Relaxed structures: GeSiN2O

In GeSiN2O, one N atom in 16 (site 1 of 4) was replaced by C, P or S. All runs used one cell of 40 atoms, in which the atoms and the lattice relaxed.

C substituting for N (site 1 of 4) in GeSiN2O (Pc), 1 in 16, spin-polarized, relaxed in HSE06:
40
Lattice="-2.7284 -0.0025 -5.1774 0.0004 8.1787 0.0037 7.4979 -0.0019 -5.1074" pbc="T T T"
Si 3.854 5.899 -9.573
Ge 4.569 1.569 -9.25
O 2.963 1.717 -8.505
N 2.94 6.934 -8.474
N 5.578 0.438 -8.18
N 1.736 3.697 -7.146
Si 2.721 2.279 -6.974
O 4.207 5.05 -6.921
Ge 3.372 6.593 -6.704
Si 0.218 0.811 -6.522
Si 5.316 0.803 -6.465
N -0.724 2.278 -6.482
N 4.369 2.275 -6.426
Ge 0.185 3.843 -6.21
Ge 5.287 3.832 -6.197
N 1.782 1.253 -5.895
O 1.773 6.447 -5.944
O 6.892 6.442 -5.932
N 6.893 1.219 -5.845
N -0.726 7.78 -5.665
N 4.359 7.755 -5.636
N 0.558 4.472 -4.565
N 5.611 4.484 -4.56
Si 1.529 5.899 -4.403
O -2.119 3.108 -4.338
O 2.957 3.154 -4.288
Ge 2.181 1.587 -4.115
C -1.933 5.894 -3.864
N 3.175 5.898 -3.862
Si -0.938 7.438 -3.926
Si 4.103 7.377 -3.908
Ge -0.993 4.286 -3.627
Ge 4.082 4.332 -3.612
O 0.578 1.699 -3.356
N 0.639 6.97 -3.325
N 3.181 0.426 -3.067
N -0.644 3.653 -1.981
Si 0.343 2.251 -1.812
O 1.779 5.031 -1.695
Ge 1.015 6.61 -1.547

C substituting for N (site 1 of 4) in GeSiN2O (Pc), 1 in 16, spin-polarized, relaxed in PBEsol:
40
Lattice="-2.7308 -0.0043 -5.1754 -0.0005 8.1848 0.0071 7.5368 -0.0049 -5.1224" pbc="T T T"
Si 3.889 5.904 -9.576
Ge 4.602 1.57 -9.249
O 2.971 1.712 -8.523
N 2.973 6.947 -8.475
N 5.62 0.435 -8.182
N 1.762 3.703 -7.141
Si 2.745 2.274 -6.974
O 4.233 5.037 -6.972
Ge 3.394 6.593 -6.7
Si 0.238 0.803 -6.517
Si 5.356 0.794 -6.467
N -0.711 2.272 -6.498
N 4.401 2.268 -6.435
Ge 0.195 3.842 -6.211
Ge 5.323 3.83 -6.205
O 1.77 6.455 -5.958
O 6.908 6.45 -5.957
N 1.807 1.24 -5.892
N 6.939 1.204 -5.852
N -0.715 7.783 -5.651
N 4.392 7.756 -5.632
N 0.569 4.471 -4.559
N 5.646 4.482 -4.562
O -2.127 3.122 -4.377
Si 1.541 5.906 -4.399
O 2.963 3.171 -4.328
Ge 2.194 1.59 -4.105
C -1.934 5.904 -3.861
N 3.198 5.905 -3.872
Si -0.932 7.441 -3.912
Si 4.131 7.385 -3.906
Ge -0.999 4.297 -3.626
Ge 4.105 4.333 -3.617
O 0.565 1.688 -3.368
N 0.656 6.984 -3.316
N 3.207 0.425 -3.063
N -0.64 3.656 -1.976
Si 0.347 2.247 -1.809
O 1.777 5.016 -1.737
Ge 1.02 6.608 -1.532

C substituting for N (site 1 of 4) in GeSiN2O (Pc), 1 in 16, spin-polarized, relaxed in r2SCAN:
40
Lattice="-2.7297 -0.0033 -5.1778 0.0006 8.1817 0.0049 7.5048 -0.0025 -5.1094" pbc="T T T"
Si 3.862 5.901 -9.577
Ge 4.575 1.566 -9.254
O 2.963 1.717 -8.512
N 2.947 6.94 -8.479
N 5.585 0.435 -8.18
N 1.743 3.7 -7.141
Si 2.727 2.278 -6.977
O 4.207 5.047 -6.923
Ge 3.375 6.597 -6.707
Si 0.22 0.81 -6.521
Si 5.323 0.801 -6.465
N -0.724 2.277 -6.482
N 4.373 2.274 -6.425
Ge 0.186 3.843 -6.207
Ge 5.293 3.832 -6.195
N 1.788 1.248 -5.899
N 6.903 1.215 -5.851
O 1.771 6.448 -5.95
O 6.892 6.446 -5.941
N -0.725 7.783 -5.662
N 4.365 7.758 -5.633
N 0.562 4.471 -4.56
N 5.62 4.484 -4.557
Si 1.533 5.901 -4.404
O -2.124 3.111 -4.337
O 2.956 3.158 -4.288
Ge 2.184 1.585 -4.118
C -1.934 5.896 -3.865
N 3.178 5.9 -3.86
Si -0.938 7.438 -3.924
Si 4.108 7.38 -3.905
Ge -0.996 4.291 -3.624
Ge 4.087 4.333 -3.61
O 0.575 1.7 -3.363
N 0.644 6.976 -3.328
N 3.186 0.425 -3.065
N -0.641 3.655 -1.978
Si 0.345 2.252 -1.815
O 1.774 5.029 -1.695
Ge 1.015 6.613 -1.548

S substituting for N (site 1 of 4) in GeSiN2O (Pc), 1 in 16, spin-polarized, relaxed in HSE06:
40
Lattice="-2.7536 0.0375 -5.2057 0.0506 8.3208 -0.0854 7.572 0.1009 -5.1365" pbc="T T T"
Ge 4.651 1.69 -9.31
S 5.668 6.238 -8.841
O 3.06 1.872 -8.561
N 2.937 7.101 -8.591
N 5.696 0.666 -8.184
N 1.74 3.84 -7.284
Si 2.785 2.475 -7.047
O 4.101 5.105 -6.841
Ge 3.406 6.738 -6.806
Si 0.281 0.999 -6.603
Si 5.34 0.914 -6.474
N 4.414 2.404 -6.431
Ge 0.165 4.009 -6.394
Ge 5.344 3.966 -6.289
N 1.841 1.46 -5.982
O 6.852 6.513 -6.04
O 1.798 6.625 -6.033
N 6.959 1.302 -5.868
N 4.406 7.965 -5.771
N -0.486 8.351 -5.606
N 0.57 4.579 -4.712
N 5.677 4.549 -4.623
O -2.061 3.114 -4.489
Si 6.538 6.031 -4.53
Si 1.537 6.054 -4.493
O 2.932 3.283 -4.32
Ge 2.293 1.668 -4.199
N 3.223 6.043 -4
Si 4.144 7.532 -4.034
Si -0.353 8.339 -3.948
Ge -0.909 4.233 -3.733
Ge 4.107 4.466 -3.711
O 0.553 1.488 -3.38
N 0.709 7.112 -3.389
N 3.241 0.5 -3.126
N -0.661 3.595 -2.075
O 1.783 5.082 -1.911
Si 0.341 2.234 -1.796
N 2.035 2.398 -1.545
Ge 1.048 6.714 -1.514

S substituting for N (site 1 of 4) in GeSiN2O (Pc), 1 in 16, spin-polarized, relaxed in PBEsol:
40
Lattice="-2.7414 0.052 -5.1747 0.0263 8.3123 -0.0954 7.6412 0.0842 -5.1606" pbc="T T T"
Ge 4.703 1.698 -9.293
O 3.083 1.859 -8.569
N 2.992 7.123 -8.567
N 5.763 0.652 -8.195
N 1.783 3.827 -7.262
Si 2.827 2.455 -7.03
O 4.139 5.074 -6.9
Ge 3.434 6.72 -6.783
Si 0.311 0.981 -6.587
Si 5.405 0.894 -6.479
N 4.474 2.385 -6.446
Ge 0.196 4.008 -6.384
Ge 5.401 3.957 -6.303
O 6.871 6.557 -6.06
N 1.875 1.428 -5.964
O 1.798 6.617 -6.029
N 7.028 1.275 -5.888
N 4.442 7.959 -5.771
N -0.521 8.283 -5.636
N 0.59 4.574 -4.691
N 5.739 4.537 -4.627
O -2.068 3.139 -4.517
Si 1.565 6.047 -4.464
Si 6.578 6.045 -4.547
O 2.961 3.295 -4.389
Ge 2.305 1.676 -4.172
N 3.268 6.039 -4.021
Si 4.183 7.533 -4.044
Si -0.386 8.293 -3.947
Ge -0.908 4.25 -3.723
Ge 4.151 4.456 -3.723
S -1.891 6.178 -3.676
O 0.531 1.493 -3.396
N 0.741 7.126 -3.36
N 3.278 0.494 -3.127
N -0.653 3.616 -2.056
O 1.824 5.07 -1.99
Si 0.337 2.233 -1.789
N 2.049 2.371 -1.571
Ge 1.065 6.7 -1.464

S substituting for N (site 1 of 4) in GeSiN2O (Pc), 1 in 16, spin-polarized, relaxed in r2SCAN:
40
Lattice="-2.7584 0.0334 -5.2122 0.0544 8.3251 -0.0808 7.5798 0.1015 -5.1399" pbc="T T T"
Ge 4.654 1.682 -9.319
S 5.672 6.232 -8.844
O 3.056 1.869 -8.573
N 2.943 7.105 -8.602
N 5.703 0.661 -8.187
N 1.742 3.84 -7.287
Si 2.79 2.474 -7.055
O 4.093 5.1 -6.836
Ge 3.411 6.743 -6.814
Si 0.283 0.996 -6.609
Si 5.347 0.912 -6.476
N 4.419 2.404 -6.435
Ge 0.164 4.01 -6.395
Ge 5.35 3.968 -6.29
N 1.846 1.455 -5.991
O 6.859 6.515 -6.049
O 1.796 6.627 -6.043
N 6.969 1.3 -5.874
N 4.413 7.969 -5.769
N -0.478 8.357 -5.602
N 0.577 4.576 -4.71
N 5.689 4.549 -4.621
O -2.064 3.109 -4.494
Si 6.551 6.034 -4.534
Si 1.541 6.056 -4.499
O 2.934 3.288 -4.327
Ge 2.298 1.668 -4.205
N 3.225 6.046 -3.995
Si 4.15 7.535 -4.031
Si -0.348 8.347 -3.945
Ge -0.909 4.23 -3.733
Ge 4.114 4.468 -3.71
O 0.552 1.493 -3.382
N 0.711 7.113 -3.394
N 3.246 0.499 -3.125
N -0.656 3.599 -2.07
O 1.774 5.08 -1.904
Si 0.346 2.238 -1.794
N 2.041 2.4 -1.543
Ge 1.049 6.719 -1.518
